Relaxed structures: Cu3VTe4

In Cu3VTe4, every Cu atom was replaced by Ag or Au. Each began in the structure of Cu3VTe4, and the atoms and the lattice relaxed within its symmetry.

Cu3VTe4 (P-43m), relaxed in LDA (GPAW):
{"group": "P-43m", "cell": {"a": 5.718}, "sites": [["Cu", "3c", 0, 0.5, 0.5], ["Te", "4e", 0.2433, 0.2433, 0.2433], ["V", "1b", 0.5, 0.5, 0.5]]}

Cu3VTe4 (P-43m), relaxed in vdW-DF (SIESTA):
{"group": "P-43m", "cell": {"a": 6.066}, "sites": [["Cu", "3c", 0, 0.5, 0.5], ["Te", "4e", 0.2492, 0.2492, 0.2492], ["V", "1b", 0.5, 0.5, 0.5]]}

Ag3VTe4 (P-43m), relaxed in LDA (GPAW):
{"group": "P-43m", "cell": {"a": 6.147}, "sites": [["Ag", "3c", 0, 0.5, 0.5], ["Te", "4e", 0.2558, 0.2558, 0.2558], ["V", "1b", 0.5, 0.5, 0.5]]}

Ag3VTe4 (P-43m), relaxed in vdW-DF (SIESTA):
{"group": "P-43m", "cell": {"a": 6.555}, "sites": [["Ag", "3c", 0, 0.5, 0.5], ["Te", "4e", 0.2631, 0.2631, 0.2631], ["V", "1b", 0.5, 0.5, 0.5]]}

Au3VTe4 (P-43m), relaxed in vdW-DF (SIESTA):
{"group": "P-43m", "cell": {"a": 6.417}, "sites": [["Au", "3c", 0, 0.5, 0.5], ["Te", "4e", 0.2538, 0.2538, 0.2538], ["V", "1b", 0.5, 0.5, 0.5]]}
